Relaxed structures: TiSnSe4

One point defect at a time was put into TiSnSe4: Ti-on-Sn antisite; Ti interstitial. The perfect cell has 24 atoms. Its lattice was held, and the atoms relaxed.

A neutral Ti interstitial in TiSnSe4 (P-3m1), 24-atom cell, relaxed in PBE+D3(BJ) (VASP):
{"group": "P3m1", "cell": {"a": 7.367, "c": 11.845}, "sites": [["Se", "1a", 0, 0, 0.3585], ["Se", "1a", 0, 0, 0.8815], ["Se", "1b", "1/3", "2/3", 0.1223], ["Se", "1b", "1/3", "2/3", 0.6382], ["Se", "3d", 0.0315, 0.5157, 0.3447], ["Se", "3d", 0.3308, 0.1654, 0.6422], ["Se", "3d", 0.3343, 0.1671, 0.1264], ["Se", "3d", 0.5003, 0.0006, 0.8731], ["Sn", "1c", "2/3", "1/3", 0.5127], ["Sn", "3d", 0.1641, 0.3282, 0.5016], ["Ti", "1c", "2/3", "1/3", 0.2746], ["Ti", "1c", "2/3", "1/3", 0.9992], ["Ti", "3d", 0.172, 0.3439, 0.9972]]}
